Relaxed structures: Ir16Al15Co

A second Co atom was put on Al sites at different distances from the first, in Co-doped IrAl. All runs used one cell of 32 atoms, in which the atoms and the lattice relaxed.

Ir16Al15Co (Fm-3m), spin-polarized, relaxed in r2SCAN:
{"group": "Fm-3m", "cell": {"a": 11.961}, "sites": [["Al", "4b", 0, 0, 0.5], ["Al", "8c", 0.25, 0.25, 0.25], ["Al", "24d", 0, 0.25, 0.25], ["Al", "24e", 0, 0, 0.2473], ["Co", "4a", 0, 0, 0], ["Ir", "32f", 0.1245, 0.1245, 0.3755], ["Ir", "32f", 0.126, 0.126, 0.126]]}

Ir16Al15Co (Fm-3m), spin-polarized, relaxed in PBEsol:
{"group": "Fm-3m", "cell": {"a": 11.938}, "sites": [["Al", "4b", 0, 0, 0.5], ["Al", "8c", 0.25, 0.25, 0.25], ["Al", "24d", 0, 0.25, 0.25], ["Al", "24e", 0, 0, 0.2471], ["Co", "4a", 0, 0, 0], ["Ir", "32f", 0.1246, 0.1246, 0.3754], ["Ir", "32f", 0.1255, 0.1255, 0.1255]]}

Ir16Al15Co (Fm-3m), spin-polarized, relaxed in r2SCAN+rVV10:
{"group": "Fm-3m", "cell": {"a": 11.933}, "sites": [["Al", "4b", 0, 0, 0.5], ["Al", "8c", 0.25, 0.25, 0.25], ["Al", "24d", 0, 0.25, 0.25], ["Al", "24e", 0, 0, 0.2473], ["Co", "4a", 0, 0, 0], ["Ir", "32f", 0.1246, 0.1246, 0.3754], ["Ir", "32f", 0.126, 0.126, 0.126]]}

Ir8Al7Co (I4/mmm), close pair, spin-polarized, relaxed in r2SCAN:
{"group": "I4/mmm", "cell": {"a": 8.449, "c": 11.962}, "sites": [["Al", "4e", 0, 0, 0.3729], ["Al", "8g", 0, 0.5, 0.1248], ["Al", "16m", 0.2475, 0.2475, 0.125], ["Co", "4e", 0, 0, 0.124], ["Ir", "8i", 0, 0.2529, 0], ["Ir", "8j", 0, 0.2484, 0.5], ["Ir", "16n", 0, 0.2509, 0.2514]]}

Ir8Al7Co (I4/mmm), close pair, spin-polarized, relaxed in PBEsol:
{"group": "I4/mmm", "cell": {"a": 8.45, "c": 11.873}, "sites": [["Al", "4e", 0, 0, 0.3735], ["Al", "8g", 0, 0.5, 0.1267], ["Al", "16m", 0.2481, 0.2481, 0.1248], ["Co", "4e", 0, 0, 0.1131], ["Ir", "8i", 0, 0.2557, 0], ["Ir", "8j", 0, 0.2486, 0.5], ["Ir", "16n", 0, 0.2485, 0.2497]]}

Ir8Al7Co (I4/mmm), close pair, spin-polarized, relaxed in r2SCAN+rVV10:
{"group": "I4/mmm", "cell": {"a": 8.429, "c": 11.933}, "sites": [["Al", "4e", 0, 0, 0.3729], ["Al", "8g", 0, 0.5, 0.1248], ["Al", "16m", 0.2475, 0.2475, 0.125], ["Co", "4e", 0, 0, 0.124], ["Ir", "8i", 0, 0.2526, 0], ["Ir", "8j", 0, 0.2485, 0.5], ["Ir", "16n", 0, 0.2508, 0.2513]]}

Ir8Al7Co (Cmmm), middle pair, spin-polarized, relaxed in r2SCAN:
{"group": "Cmmm", "cell": {"a": 8.454, "b": 11.951, "c": 4.225}, "sites": [["Al", "2d", 0, 0, 0.5], ["Al", "4e", 0.25, 0.25, 0], ["Al", "4g", 0.2451, 0.5, 0], ["Al", "4j", 0, 0.2525, 0.5], ["Co", "2c", 0, 0.5, 0.5], ["Ir", "4i", 0, 0.1242, 0], ["Ir", "4i", 0, 0.3732, 0], ["Ir", "8q", 0.2474, 0.1254, 0.5]]}

Ir8Al7Co (Cmmm), middle pair, spin-polarized, relaxed in PBEsol:
{"group": "Cmmm", "cell": {"a": 8.437, "b": 11.916, "c": 4.213}, "sites": [["Al", "2d", 0, 0, 0.5], ["Al", "4e", 0.25, 0.25, 0], ["Al", "4g", 0.245, 0.5, 0], ["Al", "4j", 0, 0.2526, 0.5], ["Co", "2c", 0, 0.5, 0.5], ["Ir", "4i", 0, 0.1243, 0], ["Ir", "4i", 0, 0.3745, 0], ["Ir", "8q", 0.2484, 0.1249, 0.5]]}

Ir8Al7Co (Cmmm), middle pair, spin-polarized, relaxed in r2SCAN+rVV10:
{"group": "Cmmm", "cell": {"a": 8.434, "b": 11.922, "c": 4.215}, "sites": [["Al", "2d", 0, 0, 0.5], ["Al", "4e", 0.25, 0.25, 0], ["Al", "4g", 0.2451, 0.5, 0], ["Al", "4j", 0, 0.2525, 0.5], ["Co", "2c", 0, 0.5, 0.5], ["Ir", "4i", 0, 0.1242, 0], ["Ir", "4i", 0, 0.3733, 0], ["Ir", "8q", 0.2475, 0.1254, 0.5]]}

Ir8Al7Co (Fd-3m), far pair, spin-polarized, relaxed in r2SCAN:
{"group": "Fd-3m", "origin": 2, "cell": {"a": 11.952}, "sites": [["Al", "8b", 0.125, 0.125, 0.625], ["Al", "48f", 0.1225, 0.375, 0.375], ["Co", "8a", 0.125, 0.125, 0.125], ["Ir", "16c", 0, 0, 0], ["Ir", "16d", 0, 0, 0.5], ["Ir", "32e", 0.0011, 0.0011, 0.7489]]}

Ir8Al7Co (Fd-3m), far pair, spin-polarized, relaxed in PBEsol:
{"group": "Fd-3m", "origin": 2, "cell": {"a": 11.92}, "sites": [["Al", "8b", 0.125, 0.125, 0.625], ["Al", "48f", 0.1225, 0.375, 0.375], ["Co", "8a", 0.125, 0.125, 0.125], ["Ir", "16c", 0, 0, 0], ["Ir", "16d", 0, 0, 0.5], ["Ir", "32e", 0.0006, 0.0006, 0.7494]]}

Ir8Al7Co (Fd-3m), far pair, spin-polarized, relaxed in r2SCAN+rVV10:
{"group": "Fd-3m", "origin": 2, "cell": {"a": 11.923}, "sites": [["Al", "8b", 0.125, 0.125, 0.625], ["Al", "48f", 0.1225, 0.375, 0.375], ["Co", "8a", 0.125, 0.125, 0.125], ["Ir", "16c", 0, 0, 0], ["Ir", "16d", 0, 0, 0.5], ["Ir", "32e", 0.001, 0.001, 0.749]]}
